Relaxed structures: UPd2Al3

In UPd2Al3, every Al atom was replaced by Ga, In or Sn. Each began in the structure of UPd2Al3, and the atoms and the lattice relaxed within its symmetry.

UPd2Al3 (P6/mmm), spin-polarized, not the ground state, relaxed in r2SCAN:
{"group": "P6/mmm", "cell": {"a": 5.4, "c": 4.204}, "sites": [["Al", "3g", 0, 0.5, 0.5], ["Pd", "2c", "1/3", "2/3", 0], ["U", "1a", 0, 0, 0]]}

UPd2Ga3 (P6/mmm), spin-polarized, not the ground state, unstable to distortion according to a learned potential, relaxed in PBEsol:
{"group": "P6/mmm", "cell": {"a": 5.263, "c": 4.231}, "sites": [["Ga", "3g", 0, 0.5, 0.5], ["Pd", "2c", "1/3", "2/3", 0], ["U", "1a", 0, 0, 0]]}

UPd2Sn3 (P6/mmm), spin-polarized, not the ground state, unstable to distortion according to a learned potential, relaxed in r2SCAN:
{"group": "P6/mmm", "cell": {"a": 5.995, "c": 4.316}, "sites": [["Pd", "2c", "1/3", "2/3", 0], ["Sn", "3g", 0, 0.5, 0.5], ["U", "1a", 0, 0, 0]]}
